Relaxed structures: Ge15Si

A uniaxial stress strained Ge15Si along [010]. Positive strain is tensile. Indices refer to the conventional cell of the ordered crystal (Pm). On the hexagonal axes of the simpler crystal in which Si and Ge aren't told apart, [010] is of the type <11-20>. The atoms and the rest of the lattice relaxed, so that the only stress is the imposed one.

Ge15Si (Pm), -1.5% uniaxial strain along [010], relaxed in PBEsol (GPAW):
{"group": "Pm", "cell": {"a": 6.951, "b": 3.95, "c": 13.141, "beta": 90.0}, "sites": [["Ge", "1a", 0.1681, 0, 0.1563], ["Ge", "1a", 0.1683, 0, 0.3441], ["Ge", "1a", 0.4959, 0, 0.5951], ["Ge", "1a", 0.4991, 0, 0.4082], ["Ge", "1a", 0.4992, 0, 0.0923], ["Ge", "1a", 0.4996, 0, 0.9058], ["Ge", "1a", 0.8319, 0, 0.6562], ["Ge", "1a", 0.8319, 0, 0.844], ["Ge", "1b", 0.0003, 0.5, 0.4077], ["Ge", "1b", 0.0013, 0.5, 0.9064], ["Ge", "1b", 0.0044, 0.5, 0.5942], ["Ge", "1b", 0.3321, 0.5, 0.8407], ["Ge", "1b", 0.668, 0.5, 0.156], ["Ge", "1b", 0.6681, 0.5, 0.3447], ["Ge", "1b", 0, 0.5, 0.0927], ["Si", "1b", 0.3318, 0.5, 0.6558]]}

Ge15Si (Pm), -3% uniaxial strain along [010], relaxed in PBEsol (GPAW):
{"group": "Pm", "cell": {"a": 6.973, "b": 3.89, "c": 13.18, "beta": 90.03}, "sites": [["Ge", "1a", 0.1696, 0, 0.8436], ["Ge", "1a", 0.1699, 0, 0.6565], ["Ge", "1a", 0.496, 0, 0.4051], ["Ge", "1a", 0.4987, 0, 0.5914], ["Ge", "1a", 0.499, 0, 0.908], ["Ge", "1a", 0.5, 0, 0.0939], ["Ge", "1a", 0.8303, 0, 0.3436], ["Ge", "1a", 0.8306, 0, 0.1564], ["Ge", "1b", 0.0002, 0.5, 0.592], ["Ge", "1b", 0.0015, 0.5, 0.0932], ["Ge", "1b", 0.0049, 0.5, 0.4062], ["Ge", "1b", 0.3303, 0.5, 0.1596], ["Ge", "1b", 0.6696, 0.5, 0.8435], ["Ge", "1b", 0.6699, 0.5, 0.6555], ["Ge", "1b", 0.9995, 0.5, 0.9077], ["Si", "1b", 0.33, 0.5, 0.3438]]}

Ge15Si (Pm), -4.5% uniaxial strain along [010], relaxed in PBEsol (GPAW):
{"group": "Pm", "cell": {"a": 7.004, "b": 3.83, "c": 13.215, "beta": 90.03}, "sites": [["Ge", "1a", 0.1718, 0, 0.3433], ["Ge", "1a", 0.172, 0, 0.1568], ["Ge", "1a", 0.4962, 0, 0.5946], ["Ge", "1a", 0.4985, 0, 0.409], ["Ge", "1a", 0.499, 0, 0.0917], ["Ge", "1a", 0.5, 0, 0.9064], ["Ge", "1a", 0.8281, 0, 0.8431], ["Ge", "1a", 0.8285, 0, 0.6567], ["Ge", "1b", 0.0017, 0.5, 0.9071], ["Ge", "1b", 0.0052, 0.5, 0.5935], ["Ge", "1b", 0.3278, 0.5, 0.8399], ["Ge", "1b", 0.6718, 0.5, 0.3441], ["Ge", "1b", 0.6721, 0.5, 0.157], ["Ge", "1b", 0.9993, 0.5, 0.0919], ["Ge", "1b", 0.9998, 0.5, 0.4085], ["Si", "1b", 0.3282, 0.5, 0.6565]]}

Ge15Si (Pm), -4.5% uniaxial strain along [010], other dimensions held, relaxed in PBEsol (GPAW):
{"group": "Pm", "cell": {"a": 6.92, "b": 3.83, "c": 13.109, "beta": 90.01}, "sites": [["Ge", "1a", 0.1708, 0, 0.1567], ["Ge", "1a", 0.1712, 0, 0.3433], ["Ge", "1a", 0.4959, 0, 0.5947], ["Ge", "1a", 0.4991, 0, 0.4088], ["Ge", "1a", 0.4992, 0, 0.0918], ["Ge", "1a", 0.4997, 0, 0.9063], ["Ge", "1a", 0.8291, 0, 0.6567], ["Ge", "1a", 0.8294, 0, 0.8433], ["Ge", "1b", 0.0003, 0.5, 0.4083], ["Ge", "1b", 0.0014, 0.5, 0.907], ["Ge", "1b", 0.0046, 0.5, 0.5937], ["Ge", "1b", 0.329, 0.5, 0.84], ["Ge", "1b", 0.6708, 0.5, 0.1568], ["Ge", "1b", 0.6711, 0.5, 0.3441], ["Ge", "1b", 0.9996, 0.5, 0.0921], ["Si", "1b", 0.3289, 0.5, 0.6565]]}
